Relaxed structures: Mo2STe3

Biaxial strain was applied to Mo2STe3 in the (0001) plane. Positive strain is tensile. The atoms and the rest of the lattice relaxed, so that the only stress is the imposed one.

Mo2STe3 (P-3m1), relaxed in rev-vdW-DF2 (VASP):
{"group": "P-3m1", "cell": {"a": 3.439, "c": 27.306}, "sites": [["Mo", "2d", "1/3", "2/3", 0.368], ["Mo", "2d", "1/3", "2/3", 0.8695], ["S", "2d", "1/3", "2/3", 0.6852], ["Te", "2d", "1/3", "2/3", 0.0626], ["Te", "2d", "1/3", "2/3", 0.1983], ["Te", "2d", "1/3", "2/3", 0.5634]]}

Mo2STe3 (P-3m1), -0.75% biaxial strain in the (0001) plane, relaxed in rev-vdW-DF2 (VASP):
{"group": "P-3m1", "cell": {"a": 3.413, "c": 27.396}, "sites": [["Mo", "2d", "1/3", "2/3", 0.3679], ["Mo", "2d", "1/3", "2/3", 0.8694], ["S", "2d", "1/3", "2/3", 0.6854], ["Te", "2d", "1/3", "2/3", 0.0625], ["Te", "2d", "1/3", "2/3", 0.1986], ["Te", "2d", "1/3", "2/3", 0.5633]]}

Mo2STe3 (P-3m1), -1.5% biaxial strain in the (0001) plane, relaxed in rev-vdW-DF2 (VASP):
{"group": "P-3m1", "cell": {"a": 3.388, "c": 27.495}, "sites": [["Mo", "2d", "1/3", "2/3", 0.368], ["Mo", "2d", "1/3", "2/3", 0.8694], ["S", "2d", "1/3", "2/3", 0.6854], ["Te", "2d", "1/3", "2/3", 0.0624], ["Te", "2d", "1/3", "2/3", 0.1988], ["Te", "2d", "1/3", "2/3", 0.5631]]}

Mo2STe3 (P-3m1), -2.25% biaxial strain in the (0001) plane, relaxed in rev-vdW-DF2 (VASP):
{"group": "P-3m1", "cell": {"a": 3.362, "c": 27.593}, "sites": [["Mo", "2d", "1/3", "2/3", 0.368], ["Mo", "2d", "1/3", "2/3", 0.8693], ["S", "2d", "1/3", "2/3", 0.6855], ["Te", "2d", "1/3", "2/3", 0.0623], ["Te", "2d", "1/3", "2/3", 0.199], ["Te", "2d", "1/3", "2/3", 0.5629]]}

Mo2STe3 (P-3m1), -2.25% biaxial strain in the (0001) plane, other dimensions held, relaxed in rev-vdW-DF2 (VASP):
{"group": "P-3m1", "cell": {"a": 3.362, "c": 27.296}, "sites": [["Mo", "2d", "1/3", "2/3", 0.368], ["Mo", "2d", "1/3", "2/3", 0.8694], ["S", "2d", "1/3", "2/3", 0.686], ["Te", "2d", "1/3", "2/3", 0.0616], ["Te", "2d", "1/3", "2/3", 0.1996], ["Te", "2d", "1/3", "2/3", 0.5622]]}
